Relaxed structures: HfZrO4

Films of HfZrO4 with (010) faces were cut to different thicknesses. Each has the bulk's composition, and bare surfaces. Indices refer to the conventional cell of the ordered crystal (Pmmn). On the tetragonal axes of the simpler crystal in which Zr and Hf aren't told apart, (010) is of the type {100}. The in-plane lattice was held at the bulk's, and all atoms relaxed.

The (010) surface of HfZrO4 (Pmmn), 3.6 Å film, relaxed in r2SCAN (VASP):
12
Lattice="10.4006 0 0 0 3.5815 0 0 0 14.7846" pbc="T T F"
O 5.113 0 6.444
O 7.908 0 6.444
O 2.67 0 6.463
O 10.307 0 6.465
Zr 3.892 1.791 6.915
Hf 9.109 1.791 6.911
Hf 1.292 0 7.873
Zr 6.508 0 7.869
O 0.094 1.791 8.32
O 2.493 1.791 8.34
O 5.287 1.791 8.34
O 7.731 1.791 8.322

The (010) surface of HfZrO4 (Pmmn), 5.4 Å film, relaxed in r2SCAN (VASP):
18
Lattice="10.4006 0 0 0 3.5815 0 0 0 16.5693" pbc="T T F"
O 2.839 0 6.383
O 8.067 0 6.39
O 5.314 0 6.543
O 0.108 0 6.567
Zr 3.891 1.791 6.643
Hf 9.106 1.791 6.672
Hf 1.212 0 8.285
Zr 6.422 0 8.285
O 2.506 1.791 8.285
O 5.114 1.791 8.285
O 7.765 1.791 8.285
O 10.326 1.791 8.285
Zr 3.891 1.791 9.926
Hf 9.106 1.791 9.897
O 0.108 0 10.002
O 5.314 0 10.027
O 2.839 0 10.186
O 8.067 0 10.179
